Computed properties of ZrTiCu2 (P4mm)

The starting structure is that of CuZr (Pm-3m), with 1/2 of the Zr replaced by Ti in one ordered arrangement.

How was it computed?
The geometry is from PBEsol (VASP, 500 eV cutoff) under symmetry constraints. Values from the machine-learned potential MACE-MPA-0 follow a separate relaxation.

Computing times, on virtual CPUs of a shared server
Method | k-points | One run
PBEsol (VASP) | 7×7×3 | 3.4 min on 12 CPUs
MACE-MPA-0 | n/a | under 1 s on 1 CPU
One run is the wall time to compute the 12-atom cell from scratch, at fixed geometry with those k-points, plus any analysis of its bands, orbitals and charges, which differs between methods.

A machine-learned potential finds that this structure, once disturbed, distorts and gains at least 7 meV per atom. The density of states is a broadened average over interpolated bands, and can be 20% or more from the value at the Fermi level itself. The spins were started parallel, and another order may lie lower. The k-mesh alone can make changes of about 3% in the density of states, so its trend here is hardly resolved.

What does the calculation predict?
Property | Method and value
Formation energy (eV/atom) | PBEsol gives −0.071, MACE-MPA-0 gives −0.083
Spin moment per atom (μB) | PBEsol gives 0.23
Volume per atom (Å³) | PBEsol gives 15.42, MACE-MPA-0 gives 16.09
Density of states within 0.4 eV of E_F (states/eV per atom) | PBEsol gives 1.12

It has no band gap in PBEsol, and the states at the Fermi level are mainly Ti d and Zr d. In Quantum ESPRESSO, PBEsol converged to another spin state.

What is known of its stability?
At 0 K, MACE-MPA-0 finds it unstable, with imaginary vibration at the zone centre (down to 65i cm⁻¹).

Where are the atoms?
The crystal is tetragonal (P4mm). Its primitive cell in extended XYZ format, in Å:
12
Lattice="-4.3895 0 0 0 -4.3895 0 0 0 9.6027" pbc="T T T"
Ti 0 0 8.023
Ti -2.195 -2.195 1.505
Ti -2.195 -2.195 8.068
Cu 0 -2.195 9.452
Cu 0 -2.195 3.091
Cu 0 -2.195 6.664
Cu -2.195 0 9.452
Cu -2.195 0 3.091
Cu -2.195 0 6.664
Zr 0 0 1.513
Zr 0 0 4.87
Zr -2.195 -2.195 4.826